Crystal record: In5AlP2As4 (P4mm)

This crystal was built from In5GaP2As4 (P4mm; itself made from InAs by substitution) by replacing Ga by Al.

Method
r2SCAN: meta-GGA DFT (VASP), gave the structure
HSE06: hybrid DFT (VASP), at the r2SCAN geometry

Computing times, on virtual CPUs of a shared Intel Xeon server
Method | k-points | One run
r2SCAN (VASP) | 8×8×2 | 2.9 min on 6 CPUs
TM (VASP) | 8×8×2 | 3.9 min on 6 CPUs
HSE06 (VASP) | 8×8×2 | 20 min on 16 CPUs
One run is the wall time to compute the 12-atom cell from scratch, at fixed geometry with those k-points, plus any analysis of its bands, orbitals and charges, which differs between methods. HSE06 (VASP) takes its exact exchange from every second k-point along each axis.

A machine-learned potential finds that this structure, once disturbed, distorts and gains at least 18 meV per atom. The formation energy's elemental references include orthorhombic P. HSE06 tends to make a metal's bands too wide and its moments too large, so a GGA is often nearer to measurement. The density of states is a broadened average over interpolated bands, and can be 20% or more from the value at the Fermi level itself.

Structure
The crystal is tetragonal (P4mm). Its primitive cell in JSON:
{"lattice_angstrom": [[3.9303, 0.0, 0.0], [0.0, 3.9303, 0.0], [0.0, 0.0, 16.7754]], "species": ["P", "P", "Al", "As", "As", "As", "As", "In", "In", "In", "In", "In"], "fractional": [[0.0, 0.0, 0.3354], [0.0, 0.0, 0.6598], [0.5, 0.5, 0.3348], [0.0, 0.0, 0.0068], [0.5, 0.5, 0.1837], [0.5, 0.5, 0.4865], [0.5, 0.5, 0.8323], [0.0, 0.0, 0.1742], [0.0, 0.0, 0.4971], [0.5, 0.5, 0.6621], [0.0, 0.0, 0.8259], [0.5, 0.5, 0.0014]]}

Properties
Property | r2SCAN | HSE06
Formation energy (eV/atom) | −0.129 | n/a
Volume per atom (Å³) | 21.59 | n/a
Density of states within 0.4 eV of E_F (states/eV per atom) | 0.42 | 0.35

It has no band gap in r2SCAN, and the states at the Fermi level are mainly As p and P p. It has none in HSE06 either. The tight-binding model GFN1-xTB has no result, as it failed a test of convergence. The machine-learned potential MACE-MPA-0 has no result, as it relaxes the crystal to another structure.